Relaxed structures: Ni3Cu2Ga

Films of Ni3Cu2Ga were cut with (010) or (100) faces. Each has the bulk's composition, and bare surfaces. Indices refer to the conventional cell of the ordered crystal (Cmmm). On the tetragonal axes of the simpler crystal in which Cu and Ga aren't told apart, (010) is of the type {110} and (100) is of the type {110}. The in-plane lattice was held at the bulk's, and all atoms relaxed.

Ni3Cu2Ga (Cmmm), relaxed in r2SCAN+rVV10:
{"group": "Cmmm", "cell": {"a": 3.66, "b": 10.861, "c": 3.335}, "sites": [["Cu", "4j", 0, 0.1695, 0.5], ["Ga", "2c", 0, 0.5, 0.5], ["Ni", "2a", 0, 0, 0], ["Ni", "4i", 0, 0.3339, 0]]}

The (010) surface of Ni3Cu2Ga (Cmmm), 10.9 Å film, relaxed in r2SCAN:
12
Lattice="3.3452 0 0 0 3.6745 0 0 0 22.1045" pbc="T T F"
Cu 1.673 1.837 6.489
Ni 0 0 6.634
Ni 0 1.837 8.303
Ga 1.673 0 8.351
Ni 0 0 10.139
Cu 1.673 1.837 10.172
Cu 1.673 0 11.932
Ni 0 1.837 11.965
Ni 0 0 13.801
Ga 1.673 1.837 13.753
Ni 0 1.837 15.471
Cu 1.673 0 15.615

The (010) surface of Ni3Cu2Ga (Cmmm), 10.9 Å film, relaxed in PBEsol:
12
Lattice="3.3521 0 0 0 3.6557 0 0 0 22.1045" pbc="T T F"
Cu 1.676 1.828 6.509
Ni 0 0 6.649
Ni 0 1.828 8.317
Ga 1.676 0 8.362
Ni 0 0 10.146
Cu 1.676 1.828 10.176
Cu 1.676 0 11.928
Ni 0 1.828 11.959
Ga 1.676 1.828 13.743
Ni 0 0 13.787
Ni 0 1.828 15.456
Cu 1.676 0 15.596

The (010) surface of Ni3Cu2Ga (Cmmm), 10.9 Å film, relaxed in r2SCAN+rVV10:
12
Lattice="3.3348 0 0 0 3.6598 0 0 0 22.1045" pbc="T T F"
Cu 1.667 1.83 6.499
Ni 0 0 6.64
Ni 0 1.83 8.313
Ga 1.667 0 8.359
Ni 0 0 10.144
Cu 1.667 1.83 10.175
Cu 1.667 0 11.93
Ni 0 1.83 11.961
Ga 1.667 1.83 13.746
Ni 0 0 13.791
Ni 0 1.83 15.464
Cu 1.667 0 15.605

The (100) surface of Ni3Cu2Ga (Cmmm), 11.0 Å film, relaxed in r2SCAN:
36
Lattice="10.9031 0 0 0 3.3452 0 0 0 22.1393" pbc="T T F"
Ga 0 1.673 6.443
Cu 3.574 1.673 6.48
Cu 7.329 1.673 6.48
Ni 1.734 0 6.588
Ni 5.452 0 6.593
Ni 9.169 0 6.588
Ni 3.614 0 8.279
Ni 7.289 0 8.279
Cu 1.835 1.673 8.34
Ga 5.452 1.673 8.298
Cu 9.068 1.673 8.34
Ni 0 0 8.356
Ni 5.452 0 10.116
Cu 3.603 1.673 10.131
Cu 7.3 1.673 10.131
Ni 1.808 0 10.173
Ni 9.095 0 10.173
Ga 0 1.673 10.183
Ni 0 0 12.023
Ni 3.643 0 11.967
Ni 7.26 0 11.967
Cu 1.848 1.673 12.008
Ga 5.452 1.673 11.956
Cu 9.055 1.673 12.008
Ni 5.452 0 13.783
Ga 0 1.673 13.841
Cu 3.617 1.673 13.799
Cu 7.286 1.673 13.799
Ni 1.837 0 13.861
Ni 9.066 0 13.861
Ni 0 0 15.546
Ni 3.717 0 15.552
Ni 7.186 0 15.552
Cu 1.877 1.673 15.66
Ga 5.452 1.673 15.696
Cu 9.026 1.673 15.66

The (100) surface of Ni3Cu2Ga (Cmmm), 11.0 Å film, relaxed in PBEsol:
36
Lattice="10.853 0 0 0 3.3521 0 0 0 22.1393" pbc="T T F"
Ga 0 1.676 6.459
Cu 3.56 1.676 6.501
Cu 7.293 1.676 6.501
Ni 1.735 0 6.61
Ni 5.427 0 6.612
Ni 9.118 0 6.61
Ni 3.596 0 8.295
Ni 7.257 0 8.295
Ga 5.427 1.676 8.313
Ni 0 0 8.366
Cu 1.826 1.676 8.352
Cu 9.027 1.676 8.352
Ni 5.427 0 10.124
Cu 3.588 1.676 10.138
Cu 7.265 1.676 10.138
Ni 1.803 0 10.175
Ni 9.05 0 10.175
Ga 0 1.676 10.185
Ni 0 0 12.016
Ni 3.623 0 11.964
Ni 7.23 0 11.964
Cu 1.839 1.676 12.002
Ga 5.427 1.676 11.954
Cu 9.014 1.676 12.002
Ni 1.83 0 13.845
Ni 5.427 0 13.773
Ni 9.023 0 13.845
Ga 0 1.676 13.826
Cu 3.6 1.676 13.787
Cu 7.253 1.676 13.787
Ni 0 0 15.527
Ni 3.692 0 15.529
Ni 7.161 0 15.529
Cu 1.867 1.676 15.639
Cu 8.986 1.676 15.639
Ga 5.427 1.676 15.68

The (100) surface of Ni3Cu2Ga (Cmmm), 11.0 Å film, relaxed in r2SCAN+rVV10:
36
Lattice="10.8603 0 0 0 3.3348 0 0 0 22.1393" pbc="T T F"
Ga 0 1.667 6.452
Cu 3.562 1.667 6.491
Cu 7.298 1.667 6.491
Ni 1.732 0 6.598
Ni 5.43 0 6.602
Ni 9.129 0 6.598
Ni 3.6 0 8.29
Ni 7.26 0 8.29
Cu 1.827 1.667 8.349
Ga 5.43 1.667 8.308
Cu 9.033 1.667 8.349
Ni 0 0 8.364
Ni 5.43 0 10.122
Cu 3.59 1.667 10.135
Cu 7.27 1.667 10.135
Ni 1.803 0 10.175
Ni 9.057 0 10.175
Ga 0 1.667 10.184
Ni 0 0 12.018
Ni 3.627 0 11.964
Ni 7.233 0 11.964
Cu 1.84 1.667 12.004
Ga 5.43 1.667 11.955
Cu 9.02 1.667 12.004
Ni 1.83 0 13.849
Ni 5.43 0 13.776
Ni 9.03 0 13.849
Ga 0 1.667 13.831
Cu 3.603 1.667 13.791
Cu 7.258 1.667 13.791
Ni 0 0 15.538
Ni 3.699 0 15.541
Ni 7.162 0 15.541
Cu 1.868 1.667 15.648
Cu 8.992 1.667 15.648
Ga 5.43 1.667 15.687
